Relaxed structures: GaAl6P3As4

One point defect at a time was put into GaAl6P3As4: Al vacancy (site 1 of 6); Ga-on-As antisite (site 4 of 4). The perfect cell has 28 atoms. Its lattice was held, and the atoms relaxed.

GaAl6P3As4 (Imm2), relaxed in r2SCAN:
{"group": "Imm2", "cell": {"a": 3.953, "b": 3.953, "c": 39.095}, "sites": [["Al", "2a", 0, 0, 0.0015], ["Al", "2a", 0, 0, 0.2855], ["Al", "2a", 0, 0, 0.4279], ["Al", "2a", 0, 0, 0.5751], ["Al", "2a", 0, 0, 0.7121], ["Al", "2a", 0, 0, 0.8543], ["As", "2b", 0, 0.5, 0.2488], ["As", "2b", 0, 0.5, 0.3911], ["As", "2b", 0, 0.5, 0.5383], ["As", "2b", 0, 0.5, 0.9647], ["Ga", "2a", 0, 0, 0.1436], ["P", "2b", 0, 0.5, 0.1092], ["P", "2b", 0, 0.5, 0.6779], ["P", "2b", 0, 0.5, 0.8199]]}

GaAl6P3As4 (Imm2), relaxed in PBEsol:
{"group": "Imm2", "cell": {"a": 3.949, "b": 3.949, "c": 39.039}, "sites": [["Al", "2a", 0, 0, 0.0016], ["Al", "2a", 0, 0, 0.2855], ["Al", "2a", 0, 0, 0.4278], ["Al", "2a", 0, 0, 0.5753], ["Al", "2a", 0, 0, 0.712], ["Al", "2a", 0, 0, 0.8542], ["As", "2b", 0, 0.5, 0.2487], ["As", "2b", 0, 0.5, 0.391], ["As", "2b", 0, 0.5, 0.5385], ["As", "2b", 0, 0.5, 0.9647], ["Ga", "2a", 0, 0, 0.1436], ["P", "2b", 0, 0.5, 0.1094], ["P", "2b", 0, 0.5, 0.6778], ["P", "2b", 0, 0.5, 0.8198]]}

GaAl6P3As4 (Imm2), relaxed in r2SCAN+D4:
{"group": "Imm2", "cell": {"a": 3.94, "b": 3.94, "c": 38.967}, "sites": [["Al", "2a", 0, 0, 0.0016], ["Al", "2a", 0, 0, 0.2855], ["Al", "2a", 0, 0, 0.4279], ["Al", "2a", 0, 0, 0.5751], ["Al", "2a", 0, 0, 0.7121], ["Al", "2a", 0, 0, 0.8543], ["As", "2b", 0, 0.5, 0.2488], ["As", "2b", 0, 0.5, 0.3911], ["As", "2b", 0, 0.5, 0.5383], ["As", "2b", 0, 0.5, 0.9647], ["Ga", "2a", 0, 0, 0.1436], ["P", "2b", 0, 0.5, 0.1092], ["P", "2b", 0, 0.5, 0.6779], ["P", "2b", 0, 0.5, 0.8199]]}

A neutral Al vacancy (site 1 of 6) in GaAl6P3As4 (Imm2), 28-atom cell, relaxed in r2SCAN:
27
Lattice="-3.9527 3.9527 0 -3.9527 -3.9527 0 1.9763 1.9763 19.5477" pbc="T T T"
Al -3.953 0 0.056
As -3.953 -1.957 1.5
As -3.953 1.957 1.5
Al -1.976 -1.976 2.924
Al -1.976 1.976 2.924
P -5.937 0 4.283
P -1.969 0 4.283
Ga -3.953 0 5.606
Ga 0 0 5.624
P -3.953 -1.971 6.96
P -3.952 1.971 6.96
Al -1.976 -1.976 8.29
Al -1.976 1.976 8.292
As -5.93 0.001 9.725
As -1.975 -0.001 9.725
Al -3.953 0 11.159
Al 0 0 11.162
P -3.948 1.976 12.501
P -0.005 1.977 12.501
Al -1.976 -1.976 13.837
Al -1.976 1.976 13.856
As -1.976 -0.006 15.278
As -1.976 3.959 15.278
Al -3.953 0 16.747
Al 0 0 16.747
As -3.94 1.976 18.17
As -0.013 1.976 18.17

A neutral Al vacancy (site 1 of 6) in GaAl6P3As4 (Imm2), 28-atom cell, relaxed in PBEsol:
27
Lattice="-3.9489 3.9488 0 -3.9489 -3.9488 0 1.9744 1.9744 19.5195" pbc="T T T"
Al -3.949 0 0.059
As -3.949 -2.095 1.338
As -3.949 2.095 1.338
Al -1.974 -1.974 2.801
Al -1.974 1.974 2.8
P -5.91 0 4.182
P -1.988 0 4.182
Ga -3.949 0 5.538
Ga 0 0 5.52
P -3.948 -1.978 6.892
P -3.949 1.978 6.892
Al -1.974 -1.974 8.247
Al -1.974 1.974 8.245
As -5.922 -0.001 9.707
As -1.975 0.001 9.707
Al -3.949 0 11.17
Al 0 0 11.168
P -3.953 1.975 12.531
P 0.005 1.974 12.531
Al -1.974 -1.974 13.911
Al -1.974 1.974 13.889
As -1.975 0.016 15.358
As -1.974 3.933 15.358
Al -3.949 0 16.85
Al 0 0 16.85
As -4.078 1.975 18.312
As 0.129 1.974 18.312

A neutral Al vacancy (site 1 of 6) in GaAl6P3As4 (Imm2), 28-atom cell, relaxed in r2SCAN+D4:
27
Lattice="-3.9397 3.9397 0 -3.9397 -3.9397 0 1.9699 1.9699 19.4835" pbc="T T T"
Al -3.94 0 0.054
As -3.94 -1.983 1.463
As -3.94 1.983 1.463
Al -1.97 -1.97 2.89
Al -1.97 1.97 2.89
P -5.911 0 4.25
P -1.968 0 4.25
Ga -3.94 0 5.578
Ga 0 0 5.586
P -3.94 -1.967 6.926
P -3.94 1.967 6.926
Al -1.97 -1.97 8.257
Al -1.97 1.97 8.258
As -5.91 0.001 9.692
As -1.969 -0.001 9.692
Al -3.94 0 11.127
Al 0 0 11.129
P -3.937 1.97 12.469
P -0.002 1.97 12.469
Al -1.97 -1.97 13.812
Al -1.97 1.97 13.82
As -1.97 0 15.248
As -1.97 3.94 15.248
Al -3.94 0 16.718
Al 0 0 16.718
As -3.964 1.97 18.145
As 0.024 1.97 18.145

A neutral Ga-on-As antisite (site 4 of 4) in GaAl6P3As4 (Imm2), 28-atom cell, spin-polarized, relaxed in r2SCAN:
28
Lattice="-3.9527 3.9527 0 -3.9527 -3.9527 0 1.9763 1.9763 19.5477" pbc="T T T"
Al -3.96 0 0.175
Al -3.946 3.953 0.175
As -3.953 -1.976 1.597
As -3.953 1.976 1.596
Al -5.929 1.965 3.02
Al -1.977 1.988 3.02
P -5.929 0 4.345
P -1.976 0 4.322
Ga -3.948 -0.001 5.656
Ga -0.005 0.001 5.656
P -3.953 -1.976 6.98
P -3.953 1.976 6.977
Al -5.927 1.974 8.293
Al -1.978 1.978 8.293
As -5.929 0 9.708
As -1.976 0 9.704
Al -3.952 -0.005 11.12
Al -0.001 0.005 11.12
P -3.953 1.976 12.431
P 0 1.976 12.456
Al -5.917 1.976 13.767
Al -1.988 1.977 13.767
As -1.976 0 15.191
As -1.976 3.953 15.192
Al -3.952 0.007 16.612
Al -3.953 3.946 16.612
Ga -3.953 1.976 18.167
As 0 1.976 18.168

A neutral Ga-on-As antisite (site 4 of 4) in GaAl6P3As4 (Imm2), 28-atom cell, spin-polarized, relaxed in PBEsol:
28
Lattice="-3.9489 3.9488 0 -3.9489 -3.9488 0 1.9744 1.9744 19.5195" pbc="T T T"
Al -3.954 0 0.169
Al -3.944 3.949 0.169
As -3.949 -1.974 1.594
As -3.949 1.974 1.593
Al -5.923 1.961 3.02
Al -1.975 1.988 3.02
P -5.923 0 4.345
P -1.974 0 4.318
Ga -3.942 -0.001 5.647
Ga -0.007 0.001 5.647
P -3.949 -1.974 6.965
P -3.949 1.974 6.961
Al -5.921 1.972 8.275
Al -1.977 1.977 8.275
As -5.923 0 9.692
As -1.974 0 9.687
Al -3.948 -0.007 11.106
Al -0.001 0.007 11.106
P -3.949 1.974 12.41
P 0 1.974 12.441
Al -5.909 1.974 13.745
Al -1.989 1.975 13.745
As -1.974 0 15.172
As -1.974 3.949 15.173
Al -3.949 0.004 16.597
Al -3.949 3.944 16.597
Ga -3.949 1.974 18.142
As 0 1.974 18.143

A neutral Ga-on-As antisite (site 4 of 4) in GaAl6P3As4 (Imm2), 28-atom cell, spin-polarized, relaxed in r2SCAN+D4:
28
Lattice="-3.9397 3.9397 0 -3.9397 -3.9397 0 1.9699 1.9699 19.4835" pbc="T T T"
Al -3.947 0 0.174
Al -3.932 3.94 0.174
As -3.94 -1.97 1.591
As -3.94 1.97 1.591
Al -5.909 1.958 3.011
Al -1.97 1.981 3.011
P -5.91 0 4.331
P -1.97 0 4.309
Ga -3.935 -0.001 5.638
Ga -0.005 0.001 5.638
P -3.94 -1.97 6.956
P -3.94 1.97 6.953
Al -5.908 1.968 8.264
Al -1.972 1.972 8.264
As -5.91 0 9.675
As -1.97 0 9.671
Al -3.939 -0.005 11.083
Al -0.001 0.005 11.083
P -3.94 1.97 12.39
P 0 1.97 12.415
Al -5.898 1.97 13.721
Al -1.982 1.97 13.721
As -1.97 0 15.142
As -1.97 3.94 15.142
Al -3.94 0.007 16.559
Al -3.94 3.932 16.559
Ga -3.94 1.97 18.109
As 0 1.97 18.109
